Relaxed structures: CoS2Cl2

In CoS2Cl2, one S atom in 12 (3-fold site) was replaced by N, P or Se. All runs used one cell of 30 atoms, in which the atoms and the lattice relaxed.

CoS2Cl2 (C2/m), relaxed in PBEsol:
{"group": "C2/m", "cell": {"a": 5.793, "b": 9.968, "c": 7.356, "beta": 108.77}, "sites": [["Cl", "8j", 0.1128, 0.3212, 0.8165], ["Co", "4g", 0, 0.1632, 0], ["S", "4i", 0.0988, 0, 0.8432], ["S", "4i", 0.1366, 0, 0.4336]]}

CoS2Cl2 (C2/m), relaxed in r2SCAN+rVV10:
{"group": "C2/m", "cell": {"a": 5.818, "b": 10.042, "c": 7.396, "beta": 110.33}, "sites": [["Cl", "8j", 0.1046, 0.3213, 0.8118], ["Co", "4g", 0, 0.1647, 0], ["S", "4i", 0.0967, 0, 0.8416], ["S", "4i", 0.1376, 0, 0.4365]]}

N substituting for S (3-fold site) in CoS2Cl2 (C2/m), 1 in 12, spin-polarized, relaxed in r2SCAN:
30
Lattice="0.4975 -5.0223 6.8662 0.4975 5.0223 6.8662 -8.8192 5.0223 0.1439" pbc="T T T"
S -0.928 0 1.217
Cl -3.982 1.824 1.313
Cl -6.973 3.197 1.44
S -0.201 0 3.107
S -5.114 5.022 3.945
S -2.146 0 4.179
Cl -4.326 1.806 5.617
Cl -1.314 3.163 5.559
Cl -7.225 3.232 5.71
Cl -7.225 6.813 5.71
N -1.941 0 5.774
S -4.412 5.022 5.852
Co -2.412 -1.521 6.792
Co -2.412 1.521 6.792
Co 0.493 -3.341 6.895
Co 0.493 3.341 6.895
Co -5.362 3.366 6.963
Co -5.362 6.679 6.963
S -3.429 0 7.996
Cl -0.585 -1.691 8.096
Cl -0.585 1.691 8.096
S -6.287 5.022 8.089
Cl -3.485 3.198 8.179
Cl -6.475 1.826 8.306
S -2.715 0 9.895
S -5.595 5.022 9.997
S -7.513 5.022 10.893
Cl -0.816 1.859 12.425
Cl -3.829 3.216 12.483
S -6.879 5.022 12.821

N substituting for S (3-fold site) in CoS2Cl2 (C2/m), 1 in 12, spin-polarized, relaxed in PBEsol:
30
Lattice="0.4994 -4.9444 6.8388 0.4994 4.9444 6.8388 -8.6856 4.9444 0.1312" pbc="T T T"
S -0.894 0 1.193
Cl -3.925 1.789 1.294
Cl -6.868 3.148 1.407
S -0.103 0 3.058
S -5.052 4.944 3.916
S -2.079 0 4.174
Cl -1.293 3.124 5.55
Cl -4.26 1.776 5.602
Cl -7.108 3.188 5.677
Cl -7.108 6.701 5.677
N -1.923 0 5.752
S -4.332 4.944 5.837
Co -2.376 -1.503 6.783
Co -2.376 1.503 6.783
Co 0.493 -3.304 6.861
Co -5.277 3.327 6.924
Co 0.493 3.304 6.861
Co -5.277 6.562 6.924
S -3.38 0 7.954
S -6.202 4.944 8.027
Cl -0.569 -1.669 8.062
Cl -0.569 1.669 8.062
Cl -3.425 3.156 8.133
Cl -6.368 1.796 8.246
S -2.647 0 9.865
S -5.487 4.944 9.949
S -7.403 4.944 10.829
Cl -0.794 1.82 12.389
Cl -3.76 3.168 12.441
S -6.748 4.944 12.772

P substituting for S (3-fold site) in CoS2Cl2 (C2/m), 1 in 12, spin-polarized, relaxed in r2SCAN:
30
Lattice="0.5231 -5.0956 7.0077 0.5231 5.0956 7.0077 -8.7897 5.0956 0.1097" pbc="T T T"
S -0.924 0 1.114
Cl -4.05 1.793 1.379
Cl -6.931 3.273 1.371
S -0.256 0 3.04
S -2.175 0 3.933
S -5.062 5.096 4.035
Cl -1.316 3.281 5.742
Cl -4.235 1.853 5.783
Cl -7.195 3.271 5.804
Cl -7.195 6.92 5.804
P -1.6 0 5.93
S -4.393 5.096 5.96
Co -2.372 -1.691 7.04
Co -2.372 1.691 7.04
Co -8.253 1.665 7.114
Co -5.343 3.431 7.084
Co -5.343 6.76 7.084
Co -8.253 8.526 7.114
S -3.302 0 8.166
S -6.301 5.096 8.206
Cl -0.545 -1.859 8.331
Cl -0.545 1.859 8.331
Cl -6.408 1.823 8.378
Cl -3.527 3.302 8.387
S -2.635 0 10.095
S -5.613 5.096 10.12
S -7.503 5.096 11.078
Cl -0.793 1.815 12.749
Cl -3.712 3.243 12.79
S -6.791 5.096 12.986

P substituting for S (3-fold site) in CoS2Cl2 (C2/m), 1 in 12, spin-polarized, relaxed in PBEsol:
30
Lattice="0.5553 -5.0184 6.9654 0.5553 5.0184 6.9654 -8.6586 5.0184 0.059" pbc="T T T"
S -0.922 0 1.083
Cl -4.001 1.764 1.347
Cl -6.831 3.229 1.315
S -0.24 0 3.024
S -2.156 0 3.897
S -4.971 5.018 3.978
Cl -4.122 1.827 5.733
Cl -7.045 3.225 5.731
Cl -1.252 3.24 5.702
Cl -7.045 6.812 5.731
P -1.501 0 5.885
S -4.282 5.018 5.914
Co -2.29 -1.661 6.985
Co -8.089 1.623 7.02
Co -2.29 1.661 6.985
Co -5.229 3.391 7.005
Co -5.229 6.646 7.005
Co -8.089 8.414 7.02
S -3.205 0 8.075
S -6.18 5.018 8.098
Cl -0.5 -1.834 8.271
Cl -6.276 1.789 8.28
Cl -0.5 1.834 8.271
Cl -3.445 3.254 8.312
S -2.515 0 10.014
S -5.46 5.018 10.019
S -7.347 5.018 10.962
Cl -0.697 1.779 12.668
Cl -3.567 3.192 12.698
S -6.603 5.018 12.877

P substituting for S (3-fold site) in CoS2Cl2 (C2/m), 1 in 12, spin-polarized, relaxed in r2SCAN+rVV10:
30
Lattice="0.4588 -5.0524 6.9334 0.4588 5.0524 6.9334 -8.7026 5.0524 0.1827" pbc="T T T"
S -0.927 0 1.107
Cl -3.996 1.774 1.424
Cl -6.848 3.251 1.44
S -0.261 0 3.034
S -2.193 0 3.891
S -5.059 5.052 4.016
Cl -4.267 1.831 5.735
Cl -1.376 3.26 5.672
Cl -7.2 3.251 5.783
Cl -7.2 6.854 5.783
P -1.626 0 5.888
S -4.395 5.052 5.942
Co -2.408 -1.68 6.99
Co -2.408 1.68 6.99
Co -8.23 1.652 7.114
Co -5.351 3.4 7.057
Co -5.351 6.705 7.057
Co -8.23 8.452 7.114
S -3.343 0 8.105
S -6.312 5.052 8.171
Cl -0.586 -1.839 8.279
Cl -0.586 1.839 8.279
Cl -6.389 1.802 8.373
Cl -3.537 3.278 8.357
S -2.683 0 10.036
S -5.628 5.052 10.087
S -7.534 5.052 11.011
Cl -0.917 1.792 12.605
Cl -3.808 3.221 12.668
S -6.828 5.052 12.92

Se substituting for S (3-fold site) in CoS2Cl2 (C2/m), 1 in 12, relaxed in r2SCAN:
30
Lattice="0.55 -5.0873 7.0622 0.55 5.0873 7.0622 -8.8176 5.0873 0.0783" pbc="T T T"
S -0.945 0 1.09
Cl -6.97 3.273 1.341
Cl -4.055 1.808 1.358
S -0.28 0 3.011
S -2.177 0 3.928
S -5.067 5.087 4.07
Cl -4.225 1.826 5.837
Cl -7.166 3.255 5.828
Cl -1.307 3.276 5.796
Cl -7.166 6.92 5.828
Se -1.335 0 5.959
S -4.386 5.087 5.989
Co -2.395 -1.705 7.129
Co -8.264 1.663 7.125
Co -2.395 1.705 7.129
Co -5.332 3.417 7.119
Co -5.332 6.758 7.119
Co -8.264 8.512 7.125
S -3.311 0 8.243
S -6.286 5.087 8.244
Cl -0.537 -1.857 8.384
Cl -6.42 1.814 8.403
Cl -0.537 1.857 8.384
Cl -3.505 3.279 8.42
S -2.625 0 10.161
S -5.602 5.087 10.162
S -7.489 5.087 11.136
Cl -0.757 1.812 12.858
Cl -3.675 3.261 12.899
S -6.777 5.087 13.045

Se substituting for S (3-fold site) in CoS2Cl2 (C2/m), 1 in 12, relaxed in PBEsol:
30
Lattice="0.5851 -5.0057 7.0242 0.5851 5.0057 7.0242 -8.697 5.0057 0.0247" pbc="T T T"
S -0.941 0 1.061
Cl -4.007 1.775 1.322
Cl -6.881 3.225 1.282
S -0.249 0 2.99
S -2.144 0 3.891
S -4.98 5.006 4.019
Cl -4.116 1.794 5.787
Cl -7.02 3.208 5.758
Cl -1.242 3.226 5.762
Cl -7.02 6.803 5.758
Se -1.262 0 5.926
S -4.273 5.006 5.948
Co -8.108 1.624 7.031
Co -5.217 3.376 7.046
Co -5.217 6.636 7.046
Co -8.108 8.387 7.031
Co -2.319 -1.666 7.076
Co -2.319 1.666 7.076
S -6.166 5.006 8.139
S -3.227 0 8.157
Cl -0.49 -1.822 8.323
Cl -6.296 1.78 8.306
Cl -0.49 1.822 8.323
Cl -3.422 3.23 8.346
S -2.509 0 10.084
S -5.455 5.006 10.067
S -7.338 5.006 11.026
Cl -0.657 1.78 12.786
Cl -3.531 3.212 12.811
S -6.593 5.006 12.942

Se substituting for S (3-fold site) in CoS2Cl2 (C2/m), 1 in 12, relaxed in r2SCAN+rVV10:
30
Lattice="0.4818 -5.043 6.9799 0.4818 5.043 6.9799 -8.7368 5.043 0.1563" pbc="T T T"
S -0.949 0 1.083
Cl -4.006 1.786 1.405
Cl -6.892 3.251 1.413
S -0.29 0 3.005
S -2.203 0 3.885
S -5.069 5.043 4.047
Cl -1.372 3.252 5.718
Cl -4.262 1.804 5.784
Cl -7.176 3.229 5.799
Cl -7.176 6.857 5.799
Se -1.37 0 5.916
S -4.395 5.043 5.968
Co -2.436 -1.693 7.073
Co -8.251 1.651 7.121
Co -2.436 1.693 7.073
Co -5.346 3.384 7.087
Co -5.346 6.702 7.087
Co -8.251 8.435 7.121
S -3.358 0 8.175
S -6.307 5.043 8.201
Cl -0.582 -1.836 8.324
Cl -0.582 1.836 8.324
Cl -6.411 1.792 8.393
Cl -3.524 3.257 8.385
S -2.679 0 10.096
S -5.631 5.043 10.123
S -7.535 5.043 11.058
Cl -0.89 1.791 12.698
Cl -3.78 3.239 12.764
S -6.828 5.043 12.968
